Computed properties of AgCuHgGeSe4 (I-4)

The starting structure is a calculated one from the Open Quantum Materials Database.

How was it computed?
We optimised the atoms and lattice with plane-wave r2SCAN in our DFT code, keeping the symmetry. We then ran the hybrid HSE06 (VASP) on the result. For comparison we relaxed it with PBEsol (our DFT code) and the machine-learned potential PET-MAD-S 1.6+D3(BJ).

Computing times, on virtual CPUs of a shared AMD EPYC server
Method | k-points | One run
r2SCAN (our DFT code) | 6×6×6 | 1.8 min on 1 CPU
PBEsol (our DFT code) | 6×6×6 | 76 s on 1 CPU
r2SCAN+SOC (our DFT code) | 6×6×6 | 3 min on 2 CPUs
HSE06 (VASP) | 3×3×3 | not given
HISS (our DFT code) | 3×3×3 | 2.2 min on 1 CPU
PET-MAD-S 1.6+D3(BJ) | n/a | under 1 s on 1 CPU
One run is the wall time to compute the 8-atom cell from scratch, at fixed geometry with those k-points, plus any analysis of its bands, orbitals and charges, which differs between methods. Semilocal runs correct the energies, forces and stresses of HISS (our DFT code) for a coarse k-mesh, and a single run's time leaves them out.

Spin-orbit coupling is left out of the properties listed below, though the crystal holds Hg.

What does the calculation predict?
Property | r2SCAN | HSE06 | PBEsol | PET-MAD-S 1.6+D3(BJ)
Band gap (eV) | 0.00 | 0.43 | 0.00 | n/a
Formation energy (eV/atom) | −0.274 | n/a | −0.203 | −0.253
Volume per atom (Å³) | 24.82 | n/a | 24.22 | 24.40
Bulk modulus (GPa) | n/a | n/a | 61 | 56
Shear modulus (GPa) | n/a | n/a | 19 | 16
Debye temperature from elasticity (K) | n/a | n/a | 196 | 181
Highest TO phonon at Γ (cm⁻¹) | 260 | n/a | 256 | 256

It has no band gap in r2SCAN. The hybrid HISS in our DFT code disagrees on the band gap, giving 0.94 eV.

What is known of its stability?
At 0 K, r2SCAN finds no imaginary vibration at the zone centre.

Where are the atoms?
Tetragonal, I-4 (No. 82), with a = 5.919 Å, c = 11.333 Å
Cu 2b (0, 0, 1/2)
Ge 2c (0, 1/2, 1/4)
Se 8g (0.211, 0.256, 0.3787)
Ag 2a (0, 0, 0)
Hg 2d (1/2, 0, 1/4)

Cu has 4 Se at 2.40 Å; Ag has 4 Se at 2.63 Å; Hg has 4 Se at 2.71 Å.